Relaxed structures: BaFCl

A uniaxial stress strained BaFCl along [110]. Positive strain is tensile. The atoms and the rest of the lattice relaxed, so that the only stress is the imposed one.

BaFCl (P4/nmm), -0.5% uniaxial strain along [110], relaxed in PBE (Quantum ESPRESSO):
{"group": "Cmme", "cell": {"a": 6.247, "b": 6.284, "c": 7.356}, "sites": [["Ba", "4g", 0, 0.25, 0.7955], ["Cl", "4g", 0, 0.25, 0.3534], ["F", "4a", 0.25, 0, 0]]}

BaFCl (P4/nmm), +0.5% uniaxial strain along [110], relaxed in PBE (Quantum ESPRESSO):
{"group": "Cmme", "cell": {"a": 6.274, "b": 6.31, "c": 7.321}, "sites": [["Ba", "4g", 0, 0.25, 0.2042], ["Cl", "4g", 0, 0.25, 0.6471], ["F", "4a", 0.25, 0, 0]]}

BaFCl (P4/nmm), +1% uniaxial strain along [110], relaxed in PBE (Quantum ESPRESSO):
{"group": "Cmme", "cell": {"a": 6.27, "b": 6.341, "c": 7.304}, "sites": [["Ba", "4g", 0, 0.25, 0.204], ["Cl", "4g", 0, 0.25, 0.6474], ["F", "4a", 0.25, 0, 0]]}

BaFCl (P4/nmm), +1% uniaxial strain along [110], other dimensions held, relaxed in PBE (Quantum ESPRESSO):
{"group": "Cmme", "cell": {"a": 6.279, "b": 6.341, "c": 7.339}, "sites": [["Ba", "4g", 0, 0.25, 0.2037], ["Cl", "4g", 0, 0.25, 0.6473], ["F", "4a", 0.25, 0, 0]]}
